Crystal record: KTlO2 (P-3m1)

This crystal was built from KInO2 (P-3m1) by replacing In by Tl.

Method
We optimised the atoms and lattice with plane-wave r2SCAN in VASP, keeping the symmetry. We then ran the hybrid HSE06 (VASP) on the result.

Computing times, on virtual CPUs of a shared Intel Xeon server
Method | k-points | One run
r2SCAN (VASP) | 10×10×5 | 62 s on 1 CPU
MS2 (VASP) | 10×10×5 | 84 s on 1 CPU
rMGGAC (VASP) | 10×10×5 | 2.7 min on 1 CPU
SCAN0 (VASP) | 6×6×3 | 3 min on 4 CPUs
HSE06 (VASP) | 6×6×3 | 2.6 min on 4 CPUs
One run is the wall time to compute the 4-atom cell from scratch, at fixed geometry with those k-points, plus any analysis of its bands, orbitals and charges, which differs between methods.

Spin-orbit coupling is left out of the gap, though the crystal holds Tl. A mobility here is the drift mobility that phonons alone allow, with no impurities, defects or alloy disorder; a Hall mobility can be 0.6 to 2 times that. It is from the Boltzmann equation at the r2SCAN geometry, with bands fitted to a separate HSE06 run and spin–orbit coupling added. The phonons and couplings are PBEsol's, as the program for them takes no meta-GGA. The phonons are adjusted to match the speeds of sound and zone-centre vibrations of r2SCAN (VASP), and PBEsol's permittivity is lowered by a rule tuned to measured ones. In tests with r2SCAN the mobility was 0.7 to 1.2 times the highest measured one for the purest crystals (Si, Ge, GaAs and InP). Across 33 crystals this ratio was typically 1.3, as it was with PBEsol, and between 0.8 and 5 in four cases out of five. A change of under about 10% can be numerical.

Properties
Band gap (eV): r2SCAN gives 1.31, HSE06 gives 2.10
Formation energy (eV/atom): r2SCAN gives −1.153
Volume per atom (Å³): r2SCAN gives 16.02
Electron mobility at 300 K (mean over directions), in cm²/(V s): r2SCAN gives 137

In r2SCAN the gap is indirect; the valence edge is mainly O p; the conduction edge is mainly O p and Tl s. SCAN0 typically makes a semiconductor's gap 0.7 eV too wide. The hybrid SCAN0 in the program VASP disagrees on the band gap, giving 2.95 eV.

Stability
At 0 K, r2SCAN finds no imaginary vibration at the zone centre.

Structure
Trigonal, P-3m1 (No. 164), with a = 3.404 Å, c = 6.385 Å
O 2d (1/3, 2/3, 0.305)
K 1a (0, 0, 0)
Tl 1b (0, 0, 1/2)